Relaxed structures: SrPtAs

Films of SrPtAs were cut with (100) or (110) faces. Each has the bulk's composition, and bare surfaces. Indices refer to the conventional cell of the ordered crystal (I41md). The in-plane lattice was held at the bulk's, and all atoms relaxed.

The (100) surface of SrPtAs (I41md), 12.8 Å film, relaxed in r2SCAN:
36
Lattice="4.3241 0 0 0 14.8966 0 0 0 23.6865" pbc="T T F"
As 2.162 13.612 5.992
Pt 0 12.594 6.357
Sr 2.162 7.879 6.488
As 0 10.17 6.522
Sr 0 3.222 6.629
Pt 2.162 0.956 6.854
Pt 2.162 4.985 8.314
As 0 6.226 8.26
Pt 0 8.714 8.546
Sr 2.162 11.326 8.586
As 2.162 2.519 8.75
Sr 0 14.796 8.731
Sr 2.162 7.416 10.62
Sr 0 3.736 10.739
As 0 9.95 10.705
Pt 0 12.41 10.835
Pt 2.162 1.246 10.864
As 2.162 13.663 10.94
As 0 6.215 12.746
Pt 0 8.694 12.823
Pt 2.162 4.962 12.851
Sr 2.162 11.184 12.948
As 2.162 2.502 12.981
Sr 0 14.864 13.066
As 0 9.967 14.937
Sr 2.162 7.348 14.955
Pt 2.162 1.266 15.141
Sr 0 3.878 15.101
Pt 0 12.434 15.373
As 2.162 13.674 15.427
Pt 0 8.404 16.832
Sr 2.162 10.67 17.057
Sr 0 0.431 17.199
As 2.162 2.722 17.165
Pt 2.162 5.146 17.329
As 0 6.164 17.694

The (100) surface of SrPtAs (I41md), 12.8 Å film, relaxed in PBEsol:
36
Lattice="4.285 0 0 0 14.8158 0 0 0 23.6865" pbc="T T F"
As 2.143 13.543 6.046
Pt 0 12.516 6.413
Sr 2.143 7.819 6.543
As 0 10.102 6.547
Sr 0 3.21 6.663
Pt 2.143 0.972 6.87
Pt 2.143 4.949 8.348
As 0 6.189 8.327
Pt 0 8.667 8.571
Sr 2.143 11.266 8.606
Sr 0 14.72 8.743
As 2.143 2.504 8.776
Sr 2.143 7.378 10.635
As 0 9.901 10.711
Sr 0 3.717 10.751
Pt 0 12.348 10.838
Pt 2.143 1.238 10.872
As 2.143 13.592 10.949
As 0 6.184 12.737
Pt 2.143 4.94 12.849
Pt 0 8.646 12.814
Sr 2.143 11.125 12.935
As 2.143 2.493 12.976
Sr 0 14.786 13.052
Sr 2.143 7.312 14.944
As 0 9.912 14.911
Pt 2.143 1.259 15.115
Sr 0 3.859 15.081
Pt 0 12.357 15.339
As 2.143 13.597 15.359
Pt 0 8.38 16.816
Sr 2.143 10.618 17.023
Sr 0 0.411 17.143
As 2.143 2.694 17.14
Pt 2.143 5.108 17.274
As 0 6.135 17.64

The (110) surface of SrPtAs (I41md), 13.6 Å film, relaxed in r2SCAN:
27
Lattice="6.1152 0 0 -3.0576 7.4483 0 0 0 25.0904" pbc="T T F"
As -1.698 4.983 6.368
Sr 1.474 3.735 6.503
Pt 4.682 2.636 6.703
As 0.005 1.155 7.938
Pt 2.986 6.179 7.918
Sr -0.003 7.42 7.922
Pt 1.503 2.419 9.435
Sr 4.565 3.741 9.519
As 1.531 4.935 9.526
As 3.073 1.219 10.983
Pt -0.015 6.187 11.009
Sr 3.06 7.44 11.039
Pt 4.586 2.451 12.545
Sr 1.529 3.695 12.545
As -1.529 4.934 12.545
As -0.016 1.219 14.108
Pt 3.073 6.187 14.081
Sr -0.002 7.44 14.052
Sr -1.508 3.741 15.571
As 1.527 4.935 15.565
Pt 1.554 2.419 15.656
As 3.052 1.155 17.153
Pt 0.072 6.179 17.173
Sr 3.06 7.42 17.169
Pt 4.49 2.636 18.387
Sr 1.583 3.735 18.588
As -1.36 4.983 18.723

The (110) surface of SrPtAs (I41md), 13.6 Å film, relaxed in PBEsol:
27
Lattice="6.06 0 0 -3.03 7.4079 0 0 0 25.0904" pbc="T T F"
As -1.662 4.967 6.414
Sr 1.47 3.711 6.566
Pt 4.626 2.625 6.755
As -0.008 1.148 7.993
Pt 2.964 6.145 7.958
Sr -0.002 7.377 7.967
Pt 1.498 2.411 9.464
Sr 4.53 3.723 9.546
As 1.527 4.905 9.557
As 3.048 1.209 10.993
Pt -0.013 6.155 11.022
Sr 3.033 7.397 11.053
Pt 4.545 2.435 12.545
Sr 1.515 3.674 12.545
As -1.515 4.904 12.545
Sr -0.003 7.397 14.037
As -0.018 1.209 14.098
Pt 3.043 6.155 14.068
Sr -1.5 3.723 15.544
As 1.503 4.905 15.534
Pt 1.532 2.411 15.627
As 3.038 1.148 17.097
Pt 0.066 6.145 17.133
Sr 3.032 7.377 17.124
Pt 4.464 2.625 18.335
Sr 1.56 3.711 18.524
As -1.368 4.967 18.677
